Relaxed structures: TiO2

In TiO2, one O atom in 32 was replaced by H or As. All runs used one cell of 48 atoms, in which the atoms and the lattice relaxed.

H substituting for O in TiO2 (Pbcn), 1 in 32, spin-polarized, relaxed in r2SCAN:
48
Lattice="4.5465 -5.5096 -4.9063 -4.5521 -5.5124 -4.9083 4.5499 5.5128 -4.9068" pbc="T T T"
O 3.542 -4.864 -12.7
O 5.776 -3.401 -11.866
Ti 4.543 -4.545 -11.054
Ti 2.232 -7.329 -11.025
Ti 2.267 -1.786 -11.046
Ti 6.804 -1.784 -10.984
O 3.509 -6.185 -10.228
O 3.308 -3.411 -10.226
O 3.495 -0.653 -10.21
O 8.083 -0.63 -10.198
O 1.218 -7.637 -9.409
O 1.035 -4.858 -9.418
O 1.235 -2.076 -9.416
O 5.784 -2.1 -9.401
Ti -0.017 -6.474 -8.577
Ti 2.236 -3.678 -8.616
Ti 4.53 -0.941 -8.577
Ti -0.045 -0.988 -8.544
O -1.245 -7.617 -7.763
O -1.042 -4.87 -7.763
O 3.486 -4.849 -7.772
O -1.236 -2.132 -7.753
O 3.32 -2.108 -7.758
O 3.51 0.636 -7.765
O 1.043 -6.172 -6.956
O 1.23 -3.411 -6.968
O 5.596 -0.659 -6.959
O 1.056 -0.645 -6.99
O 5.781 2.095 -6.967
O 5.783 -3.427 -6.947
Ti 4.475 -4.57 -6.214
Ti 0.003 -4.562 -6.138
Ti 2.285 -1.797 -6.145
Ti 4.552 0.957 -6.125
O -1.251 -3.443 -5.293
O 3.33 -3.418 -5.301
O 3.509 -0.657 -5.305
O 3.315 2.106 -5.302
O 1.045 -4.86 -4.511
H -3.527 -4.844 -4.515
O 1.238 -2.113 -4.52
O 1.033 0.642 -4.512
Ti 2.269 -3.716 -3.685
Ti 0.035 -0.931 -3.728
Ti 2.276 1.789 -3.669
Ti -2.157 -3.572 -3.601
O -1.221 -2.091 -2.841
O 1.039 -0.642 -2.052

H substituting for O in TiO2 (Pbcn), 1 in 32, spin-polarized, relaxed in PBEsol:
48
Lattice="4.5362 -5.4914 -4.8941 -4.5447 -5.4957 -4.8971 4.5414 5.4932 -4.8913" pbc="T T T"
O 3.534 -4.848 -12.671
O 5.768 -3.394 -11.831
Ti 2.231 -7.31 -11
Ti 4.533 -4.537 -11.032
Ti 2.264 -1.787 -11.016
Ti 6.791 -1.784 -10.947
O 3.5 -6.17 -10.204
O 3.298 -3.405 -10.203
O 3.49 -0.658 -10.184
O 8.067 -0.629 -10.173
O 1.214 -7.619 -9.382
O 1.028 -4.846 -9.389
O 1.232 -2.068 -9.389
O 5.771 -2.094 -9.37
Ti -0.017 -6.451 -8.558
Ti 2.228 -3.66 -8.598
Ti 4.52 -0.933 -8.554
Ti -0.041 -0.978 -8.522
O 3.475 -4.833 -7.758
O -1.247 -7.591 -7.748
O -1.041 -4.856 -7.744
O -1.238 -2.126 -7.733
O 3.309 -2.1 -7.742
O 3.501 0.64 -7.746
O 1.052 -0.644 -6.97
O 1.035 -6.157 -6.936
O 1.229 -3.404 -6.946
O 5.771 -3.419 -6.924
O 5.581 -0.659 -6.937
O 5.77 2.085 -6.944
Ti 4.462 -4.558 -6.203
Ti 0.007 -4.558 -6.125
Ti 2.281 -1.801 -6.129
Ti 4.541 0.946 -6.107
O -1.258 -3.444 -5.281
O 3.322 -3.408 -5.289
O 3.503 -0.66 -5.292
O 3.306 2.097 -5.288
H -3.532 -4.84 -4.495
O 1.04 -4.843 -4.499
O 1.234 -2.105 -4.505
O 1.03 0.642 -4.498
Ti 2.261 -3.697 -3.673
Ti 0.043 -0.914 -3.719
Ti 2.274 1.787 -3.655
Ti -2.145 -3.541 -3.593
O -1.217 -2.081 -2.832
O 1.034 -0.642 -2.045
